Re2MoO9 (P4/mmm)

This crystal was modelled from W2MoO9 (P4/mmm; itself made from WO3 by substitution) by replacing W by Re.

How was it computed?
Structure relaxed by LDA in the program VASP. Relaxed separately: the machine-learned potential CHGNet 0.3.0.

Computing times, on virtual CPUs of a shared server
Method | k-points | One run
LDA (VASP) | 8×8×3 | not given
r2SCAN (GPAW) | 8×8×3 | 8.4 min on 8 CPUs
CHGNet 0.3.0 | n/a | under 1 s on 1 CPU
One run is the wall time to compute the 12-atom cell from scratch, at fixed geometry with those k-points, plus any analysis of its bands, orbitals and charges, which differs between methods.

A machine-learned potential finds that this structure, once disturbed, distorts and gains at least 6 meV per atom. The density of states is a broadened average over interpolated bands, and can be 20% or more from the value at the Fermi level itself.

Where are the atoms?
The crystal is tetragonal (P4/mmm). Its primitive cell in POSCAR format:
Re2MoO9
1.0
3.7543 0 0
0 3.7543 0
0 0 11.2718
O Mo Re
9 1 2
Direct
0 0 0.8312
0 0.5 0.6657
0.5 0 0.6657
0 0 0.1688
0 0.5 0
0.5 0 0
0 0 0.5
0 0.5 0.3343
0.5 0 0.3343
0 0 0
0 0 0.6669
0 0 0.3331

What does the calculation predict?
Method | Formation energy (eV/atom) | Volume per atom (Å³) | Bulk modulus (GPa) | Density of states within 0.4 eV of E_F (states/eV per atom)
LDA | −2.064 | 13.24 | n/a | 0.16
CHGNet 0.3.0 | n/a | 13.84 | 196 | n/a

It has no band gap in LDA, and the states at the Fermi level are mainly Re d, O p and Mo d.

What is known of its stability?
At 0 K, CHGNet 0.3.0 finds it unstable, with imaginary vibration at the zone centre (down to 123i cm⁻¹).